Relaxed structures: TiSi4C5

In TiSi4C5, every Ti atom was replaced by V, Nb, Hf or Ta. Each began in the structure of TiSi4C5, and the atoms and the lattice relaxed within its symmetry.

NbSi4C5 (P3m1), relaxed in PBEsol (VASP):
{"group": "P3m1", "cell": {"a": 3.121, "c": 13.122}, "sites": [["C", "1a", 0, 0, 0.6324], ["C", "1b", "1/3", "2/3", 0.0587], ["C", "1b", "1/3", "2/3", 0.442], ["C", "1c", "2/3", "1/3", 0.2503], ["C", "1c", "2/3", "1/3", 0.8685], ["Nb", "1a", 0, 0, 0.7967], ["Si", "1b", "1/3", "2/3", 0.2043], ["Si", "1b", "1/3", "2/3", 0.5882], ["Si", "1c", "2/3", "1/3", 0.0128], ["Si", "1c", "2/3", "1/3", 0.396]]}

HfSi4C5 (P3m1), held on the lattice of TiSi4C5, relaxed in PBEsol (VASP):
{"group": "P3m1", "cell": {"a": 3.112, "c": 12.916}, "sites": [["C", "1a", 0, 0, 0.6293], ["C", "1b", "1/3", "2/3", 0.06], ["C", "1b", "1/3", "2/3", 0.4406], ["C", "1c", "2/3", "1/3", 0.2503], ["C", "1c", "2/3", "1/3", 0.872], ["Hf", "1a", 0, 0, 0.7976], ["Si", "1b", "1/3", "2/3", 0.2048], ["Si", "1b", "1/3", "2/3", 0.5859], ["Si", "1c", "2/3", "1/3", 0.0145], ["Si", "1c", "2/3", "1/3", 0.3952]]}
